Relaxed structures: CoCl2

Sheets with different numbers of (0001) layers were taken from layered CoCl2, stacked as in the bulk. Each sheet stands free in vacuum, and its atoms and in-plane lattice relaxed.

A sheet of CoCl2 (P-3m1), 1 layer, spin-polarized, relaxed in rev-vdW-DF2 (VASP):
3
Lattice="3.4747 0 0 -1.7373 3.0092 0 0 0 15.6822" pbc="T T F"
Cl 0 2.006 6.497
Co 0 0 7.841
Cl 1.737 1.003 9.186

A sheet of CoCl2 (P-3m1), 2 layers, spin-polarized, relaxed in rev-vdW-DF2 (VASP):
6
Lattice="3.4756 0 0 -1.7378 3.0099 0 0 0 21.3717" pbc="T T F"
Cl 0 2.007 6.475
Co 0 0 7.821
Cl 1.738 1.003 9.164
Cl 0 2.007 12.208
Co 0 0 13.551
Cl 1.738 1.003 14.897

A sheet of CoCl2 (P-3m1), 3 layers, spin-polarized, relaxed in rev-vdW-DF2 (VASP):
9
Lattice="3.476 0 0 -1.738 3.0103 0 0 0 27.0613" pbc="T T F"
Cl 0 2.007 6.46
Co 0 0 7.806
Cl 1.738 1.003 9.149
Cl 0 2.007 12.187
Co 0 0 13.531
Cl 1.738 1.003 14.874
Cl 0 2.007 17.912
Co 0 0 19.256
Cl 1.738 1.003 20.601
